Relaxed structures: YInO3

In YInO3, one O atom in 18 (site 3 of 4) was replaced by C, Si or Ge. All runs used one cell of 30 atoms, in which the atoms and the lattice relaxed.

YInO3 (P63cm), relaxed in r2SCAN+D3(BJ)-ATM:
{"group": "P6_3cm", "cell": {"a": 6.276, "c": 12.25}, "sites": [["In", "6c", 0, 0.3334, 0.2652], ["O", "2a", 0, 0, 0.2972], ["O", "4b", "1/3", "2/3", 0.237], ["O", "6c", 0, 0.3056, 0.094], ["O", "6c", 0, 0.3625, 0.4346], ["Y", "2a", 0, 0, 0.4948], ["Y", "4b", "1/3", "2/3", 0.0306]]}

YInO3 (P63cm), relaxed in HSEsol:
{"group": "P6_3cm", "cell": {"a": 6.23, "c": 12.148}, "sites": [["In", "6c", 0, 0.3334, 0.2651], ["O", "2a", 0, 0, 0.2967], ["O", "4b", "1/3", "2/3", 0.2376], ["O", "6c", 0, 0.3064, 0.0939], ["O", "6c", 0, 0.3616, 0.4347], ["Y", "2a", 0, 0, 0.4949], ["Y", "4b", "1/3", "2/3", 0.0305]]}

C substituting for O (site 3 of 4) in YInO3 (P63cm), 1 in 18, spin-polarized, relaxed in r2SCAN:
30
Lattice="6.3331 0 0.009 -3.1665 5.4495 -0.0045 0.0175 0 12.3806" pbc="T T T"
Y 3.228 1.889 0.344
Y 0.061 3.56 0.34
O -0.959 1.663 1.11
O 2.208 3.787 1.114
C 1.837 0 1.314
O 3.257 1.875 2.945
O 0.09 3.575 2.941
In -1.006 1.816 3.282
In 2.16 3.633 3.287
In 2.159 0 3.408
O 6.281 0 3.78
O 2.304 0 5.431
O -1.143 1.992 5.404
O 2.023 3.457 5.408
Y 6.309 0 6.15
Y 3.177 1.835 6.57
Y 0.01 3.614 6.566
O 4.39 0 7.364
O 0.976 1.661 7.362
O -2.191 3.788 7.358
O 3.164 1.823 9.135
O -0.003 3.627 9.131
In 1.061 1.813 9.448
In 4.201 0 9.454
In 4.227 3.637 9.452
O 6.309 0 9.847
O 1.171 1.965 11.536
O -1.996 3.484 11.532
O 4.024 0 11.554
Y 6.263 0 12.213

C substituting for O (site 3 of 4) in YInO3 (P63cm), 1 in 18, spin-polarized, relaxed in PBEsol:
30
Lattice="6.3134 0 0.0047 -3.1567 5.4336 -0.0023 0.0091 0 12.3236" pbc="T T T"
Y 3.224 1.885 0.35
Y 0.067 3.549 0.347
O -0.95 1.654 1.097
O 2.207 3.78 1.099
C 1.841 0 1.301
O 3.242 1.866 2.891
O 0.085 3.568 2.889
In -1.007 1.814 3.269
In 2.149 3.62 3.271
In 2.139 0 3.392
O 6.25 0 3.777
O 2.291 0 5.415
O -1.15 1.991 5.388
O 2.007 3.443 5.39
Y 6.281 0 6.122
Y 3.159 1.83 6.545
Y 0.003 3.604 6.542
O 4.371 0 7.319
O 0.965 1.655 7.321
O 4.121 3.779 7.323
O 3.149 1.818 9.068
O -0.008 3.615 9.066
In 4.182 0 9.412
In 1.052 1.807 9.408
In 4.209 3.627 9.411
O 6.283 0 9.814
O 4.004 0 11.51
O 1.168 1.956 11.497
O -1.988 3.478 11.494
Y 6.238 0 12.162

C substituting for O (site 3 of 4) in YInO3 (P63cm), 1 in 18, spin-polarized, relaxed in r2SCAN+D3(BJ)-ATM:
30
Lattice="6.3197 0 0.0095 -3.1599 5.4376 -0.0047 0.0185 0 12.359" pbc="T T T"
Y 3.219 1.884 0.346
Y 0.059 3.554 0.341
O -0.956 1.657 1.109
O 2.204 3.781 1.113
C 1.829 0 1.311
O 3.25 1.869 2.938
O 0.09 3.568 2.934
In -1.003 1.812 3.276
In 2.157 3.626 3.281
In 2.156 0 3.402
O 6.271 0 3.774
O 2.302 0 5.422
O -1.141 1.989 5.393
O 2.018 3.449 5.398
Y 6.297 0 6.139
Y 3.171 1.831 6.56
Y 0.011 3.607 6.555
O 0.974 1.656 7.35
O -2.186 3.781 7.345
O 4.383 0 7.351
O 3.158 1.819 9.118
O -0.002 3.619 9.113
In 4.193 0 9.438
In 1.059 1.809 9.432
In 4.219 3.629 9.437
O 6.296 0 9.83
O 4.013 0 11.534
O 1.17 1.963 11.517
O -1.989 3.475 11.512
Y 6.251 0 12.191

C substituting for O (site 3 of 4) in YInO3 (P63cm), 1 in 18, spin-polarized, relaxed in HSE06:
30
Lattice="6.3231 0 0.0087 -3.1616 5.4419 -0.0043 0.0169 0 12.3574" pbc="T T T"
Y 3.225 1.89 0.333
Y 0.063 3.552 0.329
O -0.961 1.668 1.104
O 2.201 3.774 1.108
C 1.84 0 1.315
O 3.253 1.875 2.956
O 0.091 3.567 2.951
In -1.005 1.814 3.275
In 2.157 3.628 3.279
In 2.157 0 3.403
O 6.267 0 3.766
O 2.294 0 5.419
O -1.138 1.984 5.395
O 2.023 3.458 5.4
Y 6.296 0 6.14
Y 0.011 3.608 6.548
Y 3.172 1.834 6.553
O 4.377 0 7.349
O 0.976 1.664 7.348
O -2.186 3.778 7.343
O 3.159 1.82 9.13
O -0.003 3.622 9.126
In 4.195 0 9.434
In 1.059 1.81 9.428
In 4.22 3.632 9.432
O 6.299 0 9.823
O 4.024 0 11.531
O 1.164 1.958 11.512
O -1.998 3.484 11.507
Y 6.252 0 12.192

C substituting for O (site 3 of 4) in YInO3 (P63cm), 1 in 18, spin-polarized, relaxed in HSEsol:
30
Lattice="6.2736 0 0.0091 -3.1368 5.3978 -0.0046 0.0178 0 12.2602" pbc="T T T"
Y 3.196 1.871 0.338
Y 0.059 3.527 0.333
O -0.952 1.65 1.097
O 2.185 3.748 1.102
C 1.821 0 1.303
O 3.227 1.856 2.924
O 0.09 3.542 2.92
In -0.995 1.799 3.248
In 2.142 3.599 3.253
In 2.141 0 3.378
O 6.223 0 3.739
O 2.278 0 5.381
O -1.13 1.97 5.351
O 2.006 3.428 5.356
Y 6.249 0 6.089
Y 3.148 1.818 6.506
Y 0.011 3.58 6.501
O 4.346 0 7.291
O 0.969 1.648 7.29
O -2.168 3.75 7.285
O -0.002 3.592 9.048
O 3.135 1.805 9.053
In 4.162 0 9.361
In 1.051 1.795 9.355
In 4.188 3.602 9.36
O 6.25 0 9.745
O 3.989 0 11.442
O 1.158 1.942 11.424
O -1.979 3.456 11.42
Y 6.204 0 12.092

Si substituting for O (site 3 of 4) in YInO3 (P63cm), 1 in 18, relaxed in r2SCAN:
30
Lattice="6.573 0 0.114 -3.2865 5.4424 -0.057 0.225 0 12.3605" pbc="T T T"
Y 3.418 1.975 0.308
Y 0.132 3.467 0.251
O 5.516 1.739 1.028
O 2.229 3.703 0.971
Si 0.734 0 2.419
O 0.226 3.677 2.702
O 3.512 1.765 2.759
In -1.098 2.131 3.212
In 2.189 3.312 3.269
O 5.899 0 3.557
In 2.763 0 3.684
O -0.91 2.031 5.356
O 2.377 3.411 5.413
O 2.776 0 5.694
Y 0.175 0 6.069
Y 0.263 3.59 6.639
Y 3.55 1.852 6.696
O 1.244 1.633 7.346
O -2.043 3.81 7.289
O 4.886 0 7.422
O 0.184 3.611 9.111
O 3.471 1.831 9.169
In 1.302 1.772 9.429
In -1.984 3.67 9.372
In 4.548 0 9.5
O 6.664 0 9.902
O 1.455 1.834 11.524
O -1.832 3.608 11.467
O 4.289 0 11.62
Y 6.579 0 12.234

Si substituting for O (site 3 of 4) in YInO3 (P63cm), 1 in 18, relaxed in PBEsol:
30
Lattice="6.5359 0 0.0895 -3.2679 5.41 -0.0447 0.1772 0 12.3845" pbc="T T T"
Y 3.423 1.968 0.303
Y 0.155 3.442 0.259
O 5.518 1.702 1.019
O 2.25 3.707 0.974
Si 0.705 0 2.349
O 3.477 1.756 2.716
O 0.209 3.654 2.671
In -1.115 2.127 3.257
In 2.153 3.283 3.302
O 5.909 0 3.551
In 2.713 0 3.673
O -0.941 2.007 5.391
O 2.327 3.403 5.436
O 2.683 0 5.688
Y 0.141 0 6.105
Y 3.482 1.837 6.707
Y 0.215 3.573 6.662
O -2.065 3.782 7.306
O 4.805 0 7.406
O 1.203 1.628 7.351
O 0.147 3.586 9.111
O 3.415 1.823 9.156
In 1.266 1.767 9.45
In -2.002 3.643 9.405
In 4.481 0 9.5
O 6.595 0 9.893
O -1.842 3.585 11.52
O 4.231 0 11.633
O 1.426 1.825 11.564
Y 6.501 0 12.196

Si substituting for O (site 3 of 4) in YInO3 (P63cm), 1 in 18, relaxed in r2SCAN+D3(BJ)-ATM:
30
Lattice="6.5532 0 0.1153 -3.2766 5.4339 -0.0576 0.2273 0 12.3268" pbc="T T T"
Y 0.127 3.465 0.247
Y 3.403 1.968 0.304
O 5.498 1.737 1.027
O 2.222 3.697 0.97
Si 0.711 0 2.438
O 3.492 1.755 2.738
O 0.215 3.679 2.681
In -1.106 2.136 3.202
In 2.171 3.298 3.259
O 5.847 0 3.562
In 2.756 0 3.674
O -0.903 2.036 5.339
O 2.373 3.398 5.397
O 2.777 0 5.682
Y 0.186 0 6.037
Y 0.272 3.584 6.62
Y 3.549 1.85 6.678
O 1.246 1.626 7.326
O -2.03 3.807 7.268
O 4.884 0 7.401
O 3.469 1.83 9.148
O 0.193 3.604 9.091
In -1.971 3.667 9.347
In 1.306 1.767 9.404
In 4.544 0 9.473
O 6.652 0 9.88
O -1.819 3.605 11.438
O 1.458 1.828 11.496
O 4.28 0 11.586
Y 6.565 0 12.211

Si substituting for O (site 3 of 4) in YInO3 (P63cm), 1 in 18, relaxed in HSE06:
30
Lattice="6.5707 0 0.1156 -3.2853 5.425 -0.0578 0.2277 0 12.3719" pbc="T T T"
Y 3.424 1.976 0.322
Y 0.138 3.449 0.264
O 5.515 1.733 1.029
O 2.23 3.692 0.971
Si 0.772 0 2.365
O 0.247 3.652 2.746
O 3.532 1.773 2.803
In -1.073 2.107 3.223
In 2.212 3.318 3.281
O 5.945 0 3.508
In 2.755 0 3.687
O -0.905 2.008 5.364
O 2.381 3.417 5.422
O 2.766 0 5.691
Y 0.164 0 6.115
Y 0.254 3.58 6.642
Y 3.54 1.845 6.7
O -2.046 3.788 7.299
O 4.865 0 7.437
O 1.24 1.637 7.357
O 0.173 3.604 9.116
O 3.458 1.821 9.174
In 1.293 1.775 9.438
In -1.992 3.65 9.38
In 4.533 0 9.515
O 6.654 0 9.9
O 1.441 1.836 11.524
O -1.845 3.589 11.466
O 4.288 0 11.634
Y 6.573 0 12.228

Si substituting for O (site 3 of 4) in YInO3 (P63cm), 1 in 18, relaxed in HSEsol:
30
Lattice="6.5034 0 0.1146 -3.2517 5.3894 -0.0573 0.2256 0 12.256" pbc="T T T"
Y 3.377 1.954 0.315
Y 0.125 3.435 0.258
O 5.458 1.715 1.025
O 2.207 3.674 0.967
Si 0.726 0 2.384
O 3.473 1.749 2.745
O 0.221 3.64 2.688
In -1.086 2.108 3.191
In 2.166 3.282 3.248
O 5.823 0 3.508
In 2.733 0 3.655
O -0.897 2.007 5.312
O 2.355 3.382 5.369
O 2.736 0 5.647
Y 0.187 0 6.018
Y 3.518 1.833 6.64
Y 0.266 3.556 6.582
O -2.016 3.771 7.229
O 1.236 1.619 7.287
O 4.833 0 7.359
O 0.186 3.577 9.037
O 3.438 1.813 9.094
In -1.959 3.631 9.293
In 4.504 0 9.419
In 1.293 1.759 9.35
O 6.602 0 9.81
O 1.439 1.821 11.425
O -1.812 3.569 11.368
O 4.251 0 11.516
Y 6.513 0 12.122

Ge substituting for O (site 3 of 4) in YInO3 (P63cm), 1 in 18, relaxed in r2SCAN:
30
Lattice="6.5514 0 0.1353 -3.2757 5.4521 -0.0677 0.2661 0 12.4246" pbc="T T T"
Y 0.063 3.466 0.301
Y 3.339 1.986 0.369
O 2.173 3.744 1.014
O 5.449 1.708 1.081
Ge 1.149 0 2.019
O 3.662 1.887 3.021
O 0.387 3.565 2.953
In -0.879 1.979 3.25
In 2.396 3.474 3.318
O 6.358 0 3.64
In 2.9 0 3.673
O -0.923 1.975 5.41
O 2.352 3.477 5.478
O 2.612 0 5.66
Y 0.163 0 6.149
Y 0.224 3.6 6.647
Y 3.5 1.852 6.715
O -2.063 3.791 7.321
O 1.213 1.661 7.389
O 4.769 0 7.461
O 0.138 3.625 9.136
O 3.413 1.827 9.203
In 1.255 1.799 9.471
In 4.531 3.653 9.539
In 4.465 0 9.555
O 6.595 0 9.937
O -1.881 3.568 11.487
O 1.395 1.885 11.555
O 4.224 0 11.701
Y 6.503 0 12.246

Ge substituting for O (site 3 of 4) in YInO3 (P63cm), 1 in 18, relaxed in PBEsol:
30
Lattice="6.5372 0 0.0873 -3.2686 5.4262 -0.0436 0.1751 0 12.3896" pbc="T T T"
Y 3.404 1.984 0.309
Y 0.135 3.442 0.265
O 5.496 1.705 1.006
O 2.228 3.722 0.963
Ge 0.947 0 2.194
O 0.29 3.602 2.742
O 3.558 1.824 2.785
In -0.998 2.049 3.252
In 2.271 3.377 3.296
In 2.859 0 3.688
O 6.079 0 3.659
O -0.984 2.014 5.402
O 2.284 3.412 5.445
O 2.595 0 5.681
Y 0.101 0 6.108
Y 3.438 1.847 6.705
Y 0.17 3.58 6.661
O -2.108 3.788 7.311
O 4.745 0 7.395
O 1.161 1.639 7.355
O 0.106 3.599 9.112
O 3.374 1.828 9.156
In 1.223 1.775 9.449
In -2.045 3.651 9.405
In 4.431 0 9.495
O 6.548 0 9.884
O -1.882 3.591 11.514
O 4.186 0 11.641
O 1.387 1.835 11.558
Y 6.448 0 12.174

Ge substituting for O (site 3 of 4) in YInO3 (P63cm), 1 in 18, relaxed in r2SCAN+D3(BJ)-ATM:
30
Lattice="6.5339 0 0.139 -3.267 5.4409 -0.0695 0.2728 0 12.3979" pbc="T T T"
Y 0.049 3.464 0.308
Y 3.316 1.977 0.377
O 2.161 3.742 1.021
O 5.428 1.698 1.091
Ge 1.176 0 1.98
O 3.664 1.89 3.038
O 0.397 3.55 2.969
In -0.861 1.962 3.242
In 2.406 3.479 3.312
O 6.394 0 3.637
In 2.898 0 3.659
O -0.92 1.965 5.398
O 2.346 3.475 5.467
O 2.597 0 5.641
Y 0.169 0 6.135
Y 0.226 3.593 6.628
Y 3.493 1.848 6.698
O -2.055 3.782 7.303
O 4.753 0 7.446
O 1.212 1.658 7.372
O 0.138 3.617 9.115
O 3.405 1.823 9.185
In 4.452 0 9.537
In 1.253 1.797 9.451
In 4.52 3.644 9.521
O 6.578 0 9.915
O 1.392 1.886 11.532
O -1.875 3.555 11.462
O 4.208 0 11.68
Y 6.486 0 12.219
